Computed properties of SbNbSe4 (C2/m)

The starting structure is that of ReSe2 (P-1), with Re replaced by equal parts of Sb and Nb in one ordered arrangement.

We optimised the atoms and lattice with plane-wave r2SCAN+D3(BJ) in VASP, keeping the symmetry. We then ran LDA (Quantum ESPRESSO) on the result. For comparison we relaxed it with rev-vdW-DF2 (VASP).

Computing times, on virtual CPUs of a shared Intel Xeon server
Method | k-points | One run
r2SCAN+D3(BJ) (VASP) | 5×5×6 | not given
r2SCAN+D3(BJ) (GPAW) | 5×5×6 | 7.2 min on 8 CPUs
rev-vdW-DF2 (VASP) | 5×5×6 | not given
LDA (Quantum ESPRESSO) | 5×5×6 | not given
One run is the wall time to compute the 12-atom cell from scratch, at fixed geometry with those k-points, plus any analysis of its bands, orbitals and charges, which differs between methods.

The density of states is a broadened average over interpolated bands, and can be 20% or more from the value at the Fermi level itself.

The crystal is monoclinic, C2/m (No. 12), with a = 13.545 Å, b = 7.413 Å, c = 6.569 Å, β = 110.4°. Its sites are Se 4i (0.3591, 0, 0.249), 8j (0.1287, 0.248, 0.254), 4i (0.1412, 0, 0.753); Nb 4i (0.2539, 0, 0.510); Sb 4h (0, 0.250, 1/2).

Property | r2SCAN+D3(BJ) | rev-vdW-DF2 | LDA
Formation energy (eV/atom) | −0.584 | −0.492 | n/a
Volume per atom (Å³) | 25.76 | 25.84 | n/a
Density of states within 0.4 eV of E_F (states/eV per atom) | 0.25 | 0.31 | 0.31

It has no band gap in r2SCAN+D3(BJ), and the states at the Fermi level are mainly Nb d and Se p.